Relaxed structures: MnFe2Ge

Superlattices of MnFe2Ge and MnFe2Si were built with (001) interfaces. Each has n planes of Ge and then n of Si, and n was varied. Each stands free: its atoms and lattice relaxed, so the two kinds of layer share one in-plane lattice. The two pure crystals are given unstrained, in the same structure.

MnFe2Ge (P4/mmm), spin-polarized, relaxed in WC (GPAW):
{"group": "P4/mmm", "cell": {"a": 3.596, "c": 3.625}, "sites": [["Fe", "2e", 0, 0.5, 0.5], ["Ge", "1c", 0.5, 0.5, 0], ["Mn", "1a", 0, 0, 0]]}

MnFe2Ge (P4/mmm), spin-polarized, relaxed in r2SCAN (GPAW):
{"group": "P4/mmm", "cell": {"a": 3.611, "c": 3.799}, "sites": [["Fe", "2e", 0, 0.5, 0.5], ["Ge", "1c", 0.5, 0.5, 0], ["Mn", "1a", 0, 0, 0]]}

Mn2Fe4SiGe (P4/mmm), 1 + 1 superlattice, spin-polarized, relaxed in PBEsol (VASP):
{"group": "P4/mmm", "cell": {"a": 3.554, "c": 7.125}, "sites": [["Fe", "4i", 0, 0.5, 0.2443], ["Ge", "1d", 0.5, 0.5, 0.5], ["Mn", "1a", 0, 0, 0], ["Mn", "1b", 0, 0, 0.5], ["Si", "1c", 0.5, 0.5, 0]]}

Mn2Fe4SiGe (P4/mmm), 1 + 1 superlattice, spin-polarized, relaxed in WC (GPAW):
{"group": "P4/mmm", "cell": {"a": 3.567, "c": 7.167}, "sites": [["Fe", "4i", 0, 0.5, 0.2444], ["Ge", "1d", 0.5, 0.5, 0.5], ["Mn", "1a", 0, 0, 0], ["Mn", "1b", 0, 0, 0.5], ["Si", "1c", 0.5, 0.5, 0]]}

Mn2Fe4SiGe (P4/mmm), 1 + 1 superlattice, spin-polarized, relaxed in r2SCAN (GPAW) (doubtful):
{"group": "P4/mmm", "cell": {"a": 3.58, "c": 7.535}, "sites": [["Fe", "4i", 0, 0.5, 0.2458], ["Ge", "1d", 0.5, 0.5, 0.5], ["Mn", "1a", 0, 0, 0], ["Mn", "1b", 0, 0, 0.5], ["Si", "1c", 0.5, 0.5, 0]]}

Mn2Fe4SiGe (P4/mmm), 2 + 2 superlattice, spin-polarized, relaxed in PBEsol (VASP):
{"group": "P4/mmm", "cell": {"a": 3.558, "c": 14.217}, "sites": [["Fe", "2e", 0, 0.5, 0.5], ["Fe", "2f", 0, 0.5, 0], ["Fe", "4i", 0, 0.5, 0.244], ["Ge", "2h", 0.5, 0.5, 0.3715], ["Mn", "2g", 0, 0, 0.1219], ["Mn", "2g", 0, 0, 0.3719], ["Si", "2h", 0.5, 0.5, 0.121]]}

MnFe2Si (P4/mmm), spin-polarized, relaxed in PBEsol (VASP):
{"group": "P4/mmm", "cell": {"a": 3.524, "c": 3.523}, "sites": [["Fe", "2e", 0, 0.5, 0.5], ["Mn", "1a", 0, 0, 0], ["Si", "1c", 0.5, 0.5, 0]]}

MnFe2Si (P4/mmm), spin-polarized, relaxed in WC (GPAW):
{"group": "P4/mmm", "cell": {"a": 3.537, "c": 3.546}, "sites": [["Fe", "2e", 0, 0.5, 0.5], ["Mn", "1a", 0, 0, 0], ["Si", "1c", 0.5, 0.5, 0]]}

MnFe2Si (P4/mmm), spin-polarized, relaxed in r2SCAN (GPAW) (doubtful):
{"group": "P4/mmm", "cell": {"a": 3.548, "c": 3.739}, "sites": [["Fe", "2e", 0, 0.5, 0.5], ["Mn", "1a", 0, 0, 0], ["Si", "1c", 0.5, 0.5, 0]]}
